Relaxed structures: SiO2

In SiO2, one Si atom in 9 was replaced by Al or Yb. All runs used one cell of 27 atoms, in which the atoms and the lattice relaxed.

Al substituting for Si in SiO2 (P3221), 1 in 9, spin-polarized, relaxed in r2SCAN (VASP):
27
Lattice="-2.5662 4.3128 5.4339 -2.4628 -4.3016 5.4722 5.0282 -0.0841 5.4528" pbc="T T T"
Si -1.204 2.014 3.567
O -1.689 0.607 4.195
O 1.424 -1.233 4.928
Si 2.316 0.002 5.509
O -1.011 -3.246 6.115
O 1.323 1.102 6.158
O -1.626 -0.713 6.469
O 3.324 -0.568 6.603
Si -1.159 -2.065 7.208
Si 1.284 2.244 7.304
O 0.257 -1.786 7.929
O 2.751 2.471 7.935
O -2.169 2.554 8.049
O -2.244 -2.507 8.319
O 2.716 -2.629 8.458
O 0.294 1.777 8.5
Si 1.271 -2.327 9.068
Si -1.161 1.982 9.166
O 0.643 -3.662 9.725
O -1.652 0.577 9.789
O -3.526 -1.206 10.234
O 1.416 -1.197 10.225
Si 2.428 -0.095 10.839
Si -2.619 -0.066 10.921
O 1.569 1.061 11.534
O -1.706 -0.691 12.102
Al 1.305 2.268 12.744

Al substituting for Si in SiO2 (P3221), 1 in 9, spin-polarized, relaxed in PBEsol (VASP):
27
Lattice="-2.5729 4.3463 5.4756 -2.48 -4.3296 5.5047 5.075 -0.072 5.5004" pbc="T T T"
Si -1.214 2.049 3.593
O -1.69 0.635 4.233
O 1.461 -1.225 4.969
Si 2.364 0.003 5.559
O -1.011 -3.282 6.171
O 1.366 1.09 6.242
O -1.633 -0.732 6.485
O 3.4 -0.573 6.64
Si -1.173 -2.082 7.251
Si 1.302 2.255 7.375
O 0.238 -1.784 7.993
O 2.769 2.517 8.016
O -2.188 2.563 8.13
O -2.275 -2.514 8.358
O 2.72 -2.628 8.487
O 0.302 1.797 8.573
Si 1.28 -2.319 9.124
Si -1.163 2.02 9.243
O 0.663 -3.656 9.806
O -1.632 0.603 9.886
O -3.533 -1.188 10.289
O 1.447 -1.172 10.27
Si 2.461 -0.077 10.914
Si -2.613 -0.06 11.001
O 1.59 1.066 11.626
O -1.705 -0.711 12.18
Al 1.351 2.284 12.841
